Relaxed structures: TaSe2

Biaxial strain was applied to TaSe2 in the (0001) plane. Positive strain is tensile. The atoms and the rest of the lattice relaxed, so that the only stress is the imposed one.

TaSe2 (P-6m2), -1% biaxial strain in the (0001) plane, relaxed in r2SCAN+D3(BJ):
{"group": "P-6m2", "cell": {"a": 3.413, "c": 25.763}, "sites": [["Se", "2g", 0, 0, 0.4351], ["Se", "2h", "1/3", "2/3", 0.0648], ["Se", "2i", "2/3", "1/3", 0.1844], ["Se", "2i", "2/3", "1/3", 0.314], ["Ta", "1a", 0, 0, 0], ["Ta", "1d", "1/3", "2/3", 0.5], ["Ta", "2g", 0, 0, 0.2491]]}

TaSe2 (P-6m2), -1% biaxial strain in the (0001) plane, relaxed in rVV10:
{"group": "P-6m2", "cell": {"a": 3.462, "c": 25.956}, "sites": [["Se", "2g", 0, 0, 0.4343], ["Se", "2h", "1/3", "2/3", 0.0657], ["Se", "2i", "2/3", "1/3", 0.1832], ["Se", "2i", "2/3", "1/3", 0.3145], ["Ta", "1a", 0, 0, 0], ["Ta", "1d", "1/3", "2/3", 0.5], ["Ta", "2g", 0, 0, 0.2487]]}

TaSe2 (P-6m2), -1% biaxial strain in the (0001) plane, relaxed in HSE06+D3(BJ):
{"group": "P-6m2", "cell": {"a": 3.359, "c": 24.583}, "sites": [["Se", "2g", 0, 0, 0.4319], ["Se", "2h", "1/3", "2/3", 0.0681], ["Se", "2i", "2/3", "1/3", 0.1804], ["Se", "2i", "2/3", "1/3", 0.3164], ["Ta", "1a", 0, 0, 0], ["Ta", "1d", "1/3", "2/3", 0.5], ["Ta", "2g", 0, 0, 0.2482]]}

TaSe2 (P-6m2), -2% biaxial strain in the (0001) plane, relaxed in r2SCAN+D3(BJ):
{"group": "P-6m2", "cell": {"a": 3.379, "c": 25.841}, "sites": [["Se", "2g", 0, 0, 0.4349], ["Se", "2h", "1/3", "2/3", 0.0651], ["Se", "2i", "2/3", "1/3", 0.1841], ["Se", "2i", "2/3", "1/3", 0.3142], ["Ta", "1a", 0, 0, 0], ["Ta", "1d", "1/3", "2/3", 0.5], ["Ta", "2g", 0, 0, 0.249]]}

TaSe2 (P-6m2), -2% biaxial strain in the (0001) plane, relaxed in rVV10:
{"group": "P-6m2", "cell": {"a": 3.427, "c": 26.065}, "sites": [["Se", "2g", 0, 0, 0.4341], ["Se", "2h", "1/3", "2/3", 0.0659], ["Se", "2i", "2/3", "1/3", 0.183], ["Se", "2i", "2/3", "1/3", 0.3147], ["Ta", "1a", 0, 0, 0], ["Ta", "1d", "1/3", "2/3", 0.5], ["Ta", "2g", 0, 0, 0.2487]]}

TaSe2 (P-6m2), -2% biaxial strain in the (0001) plane, relaxed in HSE06+D3(BJ):
{"group": "P-6m2", "cell": {"a": 3.325, "c": 24.648}, "sites": [["Se", "2g", 0, 0, 0.4316], ["Se", "2h", "1/3", "2/3", 0.0684], ["Se", "2i", "2/3", "1/3", 0.18], ["Se", "2i", "2/3", "1/3", 0.3166], ["Ta", "1a", 0, 0, 0], ["Ta", "1d", "1/3", "2/3", 0.5], ["Ta", "2g", 0, 0, 0.2481]]}

TaSe2 (P-6m2), -3% biaxial strain in the (0001) plane, relaxed in r2SCAN+D3(BJ):
{"group": "P-6m2", "cell": {"a": 3.344, "c": 25.915}, "sites": [["Se", "2g", 0, 0, 0.4346], ["Se", "2h", "1/3", "2/3", 0.0654], ["Se", "2i", "2/3", "1/3", 0.1837], ["Se", "2i", "2/3", "1/3", 0.3143], ["Ta", "1a", 0, 0, 0], ["Ta", "1d", "1/3", "2/3", 0.5], ["Ta", "2g", 0, 0, 0.2489]]}

TaSe2 (P-6m2), -3% biaxial strain in the (0001) plane, relaxed in rVV10:
{"group": "P-6m2", "cell": {"a": 3.392, "c": 26.177}, "sites": [["Se", "2g", 0, 0, 0.4339], ["Se", "2h", "1/3", "2/3", 0.0661], ["Se", "2i", "2/3", "1/3", 0.1828], ["Se", "2i", "2/3", "1/3", 0.3149], ["Ta", "1a", 0, 0, 0], ["Ta", "1d", "1/3", "2/3", 0.5], ["Ta", "2g", 0, 0, 0.2487]]}

TaSe2 (P-6m2), -3% biaxial strain in the (0001) plane, relaxed in HSE06+D3(BJ):
{"group": "P-6m2", "cell": {"a": 3.291, "c": 24.716}, "sites": [["Se", "2g", 0, 0, 0.4312], ["Se", "2h", "1/3", "2/3", 0.0688], ["Se", "2i", "2/3", "1/3", 0.1793], ["Se", "2i", "2/3", "1/3", 0.3168], ["Ta", "1a", 0, 0, 0], ["Ta", "1d", "1/3", "2/3", 0.5], ["Ta", "2g", 0, 0, 0.2478]]}

TaSe2 (P-6m2), -3% biaxial strain in the (0001) plane, other dimensions held, relaxed in r2SCAN+D3(BJ):
{"group": "P-6m2", "cell": {"a": 3.344, "c": 25.685}, "sites": [["Se", "2g", 0, 0, 0.4341], ["Se", "2h", "1/3", "2/3", 0.0659], ["Se", "2i", "2/3", "1/3", 0.1831], ["Se", "2i", "2/3", "1/3", 0.3148], ["Ta", "1a", 0, 0, 0], ["Ta", "1d", "1/3", "2/3", 0.5], ["Ta", "2g", 0, 0, 0.2488]]}

TaSe2 (P-6m2), -3% biaxial strain in the (0001) plane, other dimensions held, relaxed in rVV10:
{"group": "P-6m2", "cell": {"a": 3.392, "c": 25.844}, "sites": [["Se", "2g", 0, 0, 0.4332], ["Se", "2h", "1/3", "2/3", 0.0668], ["Se", "2i", "2/3", "1/3", 0.1819], ["Se", "2i", "2/3", "1/3", 0.3155], ["Ta", "1a", 0, 0, 0], ["Ta", "1d", "1/3", "2/3", 0.5], ["Ta", "2g", 0, 0, 0.2485]]}

TaSe2 (P-6m2), -3% biaxial strain in the (0001) plane, other dimensions held, relaxed in HSE06+D3(BJ):
{"group": "P-6m2", "cell": {"a": 3.291, "c": 24.504}, "sites": [["Se", "2g", 0, 0, 0.4307], ["Se", "2h", "1/3", "2/3", 0.0693], ["Se", "2i", "2/3", "1/3", 0.1788], ["Se", "2i", "2/3", "1/3", 0.3172], ["Ta", "1a", 0, 0, 0], ["Ta", "1d", "1/3", "2/3", 0.5], ["Ta", "2g", 0, 0, 0.2477]]}
